Relaxed structures: RuNi4Al5

Films of RuNi4Al5 were cut with (110) or (101) faces. Each has the bulk's composition, and bare surfaces. Indices refer to the conventional cell of the ordered crystal (P4/mmm). On the cubic axes of the simpler crystal in which Ni and Ru aren't told apart, (110) is of the type {110} and (101) is of the type {510}. The in-plane lattice was held at the bulk's, and all atoms relaxed.

RuNi4Al5 (P4/mmm), relaxed in r2SCAN+rVV10:
{"group": "P4/mmm", "cell": {"a": 2.924, "c": 14.069}, "sites": [["Al", "1d", 0.5, 0.5, 0.5], ["Al", "2h", 0.5, 0.5, 0.1031], ["Al", "2h", 0.5, 0.5, 0.3029], ["Ni", "2g", 0, 0, 0.2054], ["Ni", "2g", 0, 0, 0.4009], ["Ru", "1a", 0, 0, 0]]}

The (110) surface of RuNi4Al5 (P4/mmm), 8.2 Å film, relaxed in r2SCAN:
40
Lattice="14.1019 0 0 0 4.1425 0 0 0 19.1787" pbc="T T F"
Al 1.472 0 6.442
Al 12.63 0 6.442
Ru 0 2.071 6.4
Al 4.268 0 6.469
Al 7.051 0 6.467
Al 9.834 0 6.469
Ni 2.924 2.071 6.598
Ni 5.668 2.071 6.625
Ni 8.434 2.071 6.625
Ni 11.178 2.071 6.598
Al 1.409 2.071 8.501
Al 12.693 2.071 8.501
Ru 0 0 8.555
Ni 2.869 0 8.61
Ni 5.643 0 8.597
Ni 8.459 0 8.597
Ni 11.233 0 8.61
Al 4.248 2.071 8.558
Al 7.051 2.071 8.572
Al 9.854 2.071 8.558
Al 4.248 0 10.621
Al 7.051 0 10.607
Al 9.854 0 10.621
Ru 0 2.071 10.623
Ni 2.869 2.071 10.569
Ni 5.643 2.071 10.582
Ni 8.459 2.071 10.582
Ni 11.233 2.071 10.569
Al 1.409 0 10.678
Al 12.693 0 10.678
Ni 2.924 0 12.581
Ni 5.668 0 12.553
Ni 8.434 0 12.553
Ni 11.178 0 12.581
Al 1.472 2.071 12.737
Al 4.268 2.071 12.709
Al 7.051 2.071 12.712
Al 9.834 2.071 12.709
Al 12.63 2.071 12.737
Ru 0 0 12.779

The (110) surface of RuNi4Al5 (P4/mmm), 8.2 Å film, relaxed in PBEsol:
40
Lattice="14.1231 0 0 0 4.1337 0 0 0 19.1787" pbc="T T F"
Al 1.469 0 6.428
Al 12.654 0 6.428
Ru 0 2.067 6.421
Al 4.27 0 6.471
Al 7.062 0 6.473
Al 9.853 0 6.471
Ni 2.914 2.067 6.603
Ni 5.671 2.067 6.633
Ni 8.452 2.067 6.633
Ni 11.209 2.067 6.603
Al 1.415 2.067 8.51
Al 12.708 2.067 8.51
Ru 0 0 8.559
Ni 2.864 0 8.607
Ni 5.646 0 8.599
Ni 8.477 0 8.599
Ni 11.259 0 8.607
Al 4.25 2.067 8.561
Al 7.062 2.067 8.576
Al 9.873 2.067 8.561
Al 4.25 0 10.617
Al 7.062 0 10.603
Al 9.873 0 10.617
Ru 0 2.067 10.62
Ni 2.864 2.067 10.572
Ni 5.646 2.067 10.58
Ni 8.477 2.067 10.58
Ni 11.259 2.067 10.572
Al 1.415 0 10.669
Al 12.708 0 10.669
Ni 5.671 0 12.546
Ni 8.452 0 12.546
Ni 2.914 0 12.576
Ni 11.209 0 12.576
Al 4.27 2.067 12.707
Al 7.062 2.067 12.706
Al 9.853 2.067 12.707
Ru 0 0 12.758
Al 1.469 2.067 12.751
Al 12.654 2.067 12.751

The (110) surface of RuNi4Al5 (P4/mmm), 8.2 Å film, relaxed in r2SCAN+rVV10:
40
Lattice="14.0696 0 0 0 4.1356 0 0 0 19.1787" pbc="T T F"
Al 1.47 0 6.438
Al 12.599 0 6.438
Ru 0 2.068 6.406
Al 4.26 0 6.464
Al 7.035 0 6.459
Al 9.81 0 6.464
Ni 2.917 2.068 6.604
Ni 5.655 2.068 6.629
Ni 8.415 2.068 6.629
Ni 11.152 2.068 6.604
Al 1.408 2.068 8.505
Al 12.662 2.068 8.505
Ru 0 0 8.555
Ni 2.865 0 8.607
Ni 5.632 0 8.594
Ni 8.437 0 8.594
Ni 11.205 0 8.607
Al 4.24 2.068 8.562
Al 7.035 2.068 8.574
Al 9.829 2.068 8.562
Al 4.24 0 10.617
Al 7.035 0 10.605
Al 9.829 0 10.617
Ru 0 2.068 10.624
Ni 2.865 2.068 10.572
Ni 5.632 2.068 10.585
Ni 8.437 2.068 10.585
Ni 11.205 2.068 10.572
Al 1.408 0 10.673
Al 12.662 0 10.673
Ni 5.655 0 12.55
Ni 8.415 0 12.55
Ni 2.917 0 12.575
Ni 11.152 0 12.575
Al 1.47 2.068 12.741
Al 4.26 2.068 12.715
Al 7.035 2.068 12.72
Al 9.81 2.068 12.715
Al 12.599 2.068 12.741
Ru 0 0 12.773

The (101) surface of RuNi4Al5 (P4/mmm), 11.4 Å film, relaxed in r2SCAN:
40
Lattice="14.4028 0 0 0 2.9292 0 0 0 23.8441" pbc="T T F"
Al 1.06 1.465 6.562
Ni 8.414 0 6.749
Ni 10.976 0 7.215
Al 3.906 1.465 7.192
Ru 13.757 0 7.514
Al 6.719 1.465 7.638
Ni 2.255 0 8.148
Al 9.404 1.465 8.3
Al 12.097 1.465 8.745
Ni 5.035 0 8.752
Al 0.506 1.465 9.261
Ni 7.73 0 9.467
Al 3.309 1.465 9.901
Ni 10.415 0 10.022
Ru 13.236 0 10.459
Al 6.046 1.465 10.509
Ni 1.639 0 11.009
Al 8.791 1.465 11.138
Ni 4.364 0 11.614
Al 11.556 1.465 11.671
Ni 7.138 0 12.23
Al 14.349 1.465 12.173
Al 2.711 1.465 12.706
Ni 9.864 0 12.835
Al 5.457 1.465 13.335
Ru 12.669 0 13.386
Ni 1.087 0 13.823
Al 8.193 1.465 13.944
Ni 3.772 0 14.377
Al 10.996 1.465 14.583
Ni 6.468 0 15.092
Al 13.808 1.465 15.099
Al 2.099 1.465 15.544
Ni 9.247 0 15.696
Al 4.783 1.465 16.206
Ru 12.148 0 16.33
Ni 0.527 0 16.629
Al 7.596 1.465 16.652
Ni 3.089 0 17.096
Al 10.442 1.465 17.282

The (101) surface of RuNi4Al5 (P4/mmm), 11.4 Å film, relaxed in PBEsol:
40
Lattice="14.4224 0 0 0 2.9229 0 0 0 23.8441" pbc="T T F"
Al 1.054 1.461 6.565
Ni 8.427 0 6.754
Ni 10.991 0 7.214
Al 3.908 1.461 7.183
Ru 13.771 0 7.533
Al 6.723 1.461 7.63
Ni 2.254 0 8.16
Al 9.416 1.461 8.302
Al 12.105 1.461 8.748
Ni 5.038 0 8.755
Al 0.512 1.461 9.273
Ni 7.736 0 9.468
Al 3.314 1.461 9.902
Ni 10.429 0 10.027
Ru 13.252 0 10.462
Al 6.052 1.461 10.509
Ni 1.639 0 11.011
Al 8.801 1.461 11.137
Ni 4.371 0 11.615
Al 11.567 1.461 11.671
Ni 7.147 0 12.229
Al 14.373 1.461 12.173
Al 2.717 1.461 12.707
Ni 9.879 0 12.833
Al 5.465 1.461 13.335
Ru 12.688 0 13.382
Ni 1.089 0 13.817
Al 8.204 1.461 13.942
Ni 3.782 0 14.376
Al 11.006 1.461 14.571
Ni 6.48 0 15.089
Al 13.835 1.461 15.096
Al 2.102 1.461 15.542
Ni 9.264 0 15.684
Al 4.795 1.461 16.214
Ru 12.169 0 16.311
Ni 0.527 0 16.63
Al 7.61 1.461 16.661
Ni 3.091 0 17.09
Al 10.464 1.461 17.279

The (101) surface of RuNi4Al5 (P4/mmm), 11.4 Å film, relaxed in r2SCAN+rVV10:
40
Lattice="14.3702 0 0 0 2.9243 0 0 0 23.8441" pbc="T T F"
Al 1.06 1.462 6.563
Ni 8.4 0 6.747
Ni 10.957 0 7.217
Al 3.9 1.462 7.188
Ru 13.726 0 7.522
Al 6.703 1.462 7.635
Ni 2.252 0 8.158
Al 9.383 1.462 8.302
Ni 5.021 0 8.759
Al 12.068 1.462 8.752
Al 0.509 1.462 9.266
Ni 7.711 0 9.466
Al 3.303 1.462 9.903
Ni 10.391 0 10.023
Ru 13.207 0 10.462
Al 6.032 1.462 10.51
Ni 1.637 0 11.013
Al 8.77 1.462 11.136
Ni 4.356 0 11.616
Al 11.527 1.462 11.67
Ni 7.12 0 12.228
Al 14.319 1.462 12.174
Al 2.707 1.462 12.708
Ni 9.84 0 12.831
Al 5.444 1.462 13.334
Ru 12.639 0 13.382
Ni 1.085 0 13.821
Al 8.174 1.462 13.941
Ni 3.765 0 14.379
Al 10.967 1.462 14.578
Ni 6.455 0 15.086
Al 13.778 1.462 15.092
Al 2.093 1.462 15.542
Ni 9.224 0 15.686
Al 4.773 1.462 16.209
Ru 12.12 0 16.322
Ni 0.52 0 16.628
Al 7.576 1.462 16.656
Ni 3.076 0 17.097
Al 10.416 1.462 17.282
